Crystal record: Ta2Nb2CN (Imm2)

Ta2Nb2CN was modelled from Ta2Mo2CN (Imm2; itself made from Mo2N by substitution) by replacing Mo by Nb.

Method
r2SCAN: meta-GGA DFT, gave the structure
PBEsol: plane-wave DFT, relaxed for itself

Computing times, on virtual CPUs of a shared Intel Xeon server
Method | k-points | One run
r2SCAN | 11×11×11 | 2.9 min on 2 CPUs
PBEsol | 11×11×11 | 3.1 min on 1 CPU
r2SCAN+SOC | 11×11×11 | 2.3 min on 6 CPUs
HSE06 | 9×9×9 | 2.5 min on 6 CPUs
HSE12s | 9×9×9 | 3.3 min on 6 CPUs
One run is the wall time to compute the 6-atom cell from scratch, at fixed geometry with those k-points, plus any analysis of its bands, orbitals and charges, which differs between methods.

The formation energy's elemental references include diamond-cubic C. The plasma energy is the unscreened one, from the bands' slopes on the Fermi surface, which was sampled on a fine grid of its own, and not on the k-mesh. It is not the plasmon's energy, which is shifted by transitions between bands. Among metals that have been measured, Drude fits to optical data mostly come within 10% of such values for simple and noble metals. They are up to about 40% lower for transition metals and their compounds, and lower still for strongly correlated ones. The mean over directions is a root mean square. Spin-orbit coupling can matter with Ta: in tests on metals with 5d elements, it lowered the plasma energy by 5% typically and 17% at most. The product ρλ of resistivity and mean free path follows from the Fermi surface alone, which was sampled on a fine grid of its own, and not on the k-mesh. It assumes one mean free path λ for all electrons, and gives neither ρ nor λ by itself. The smaller it is, the less resistivity a thin film's or wire's surfaces add. As a guide to real films it is rough: among metals that have been measured, fits to resistivity against thickness match it for some, and are larger for most, at times tenfold. The mean over directions is a harmonic one. Spin-orbit coupling can matter with Ta: in tests on W and Pt, it raised ρλ by 10 to 25%.

Structure
data_Ta2Nb2CN
_symmetry_space_group_name_H-M 'Imm2'
_symmetry_Int_Tables_number 44
_cell_length_a 4.4
_cell_length_b 4.406
_cell_length_c 8.548
_cell_angle_alpha 90
_cell_angle_beta 90
_cell_angle_gamma 90
loop_
_atom_site_label
_atom_site_fract_x
_atom_site_fract_y
_atom_site_fract_z
C1 0.5 0 0.2494
N1 0 0 0.4987
Nb1 0.5 0 0.4976
Nb2 0 0 0.7464
Ta1 0.5 0 0.0031
Ta2 0 0 0.2547

Properties
Property | r2SCAN | PBEsol
Formation energy (eV/atom) | −0.698 | −0.698
Volume per atom (Å³) | 13.81 | 13.58
Drude plasma energy (mean over directions), in eV | 3.45 | 3.47
Resistivity times mean free path, ρλ (mean over directions), in 10⁻¹⁶ Ω m² | 12.6 | 12.2

It has no band gap in r2SCAN, and the states at the Fermi level are mainly Nb d and Ta d. It has none in HSE06 or HSE12s either.

Stability
At 0 K, r2SCAN finds no imaginary vibration in a supercell of 384 atoms.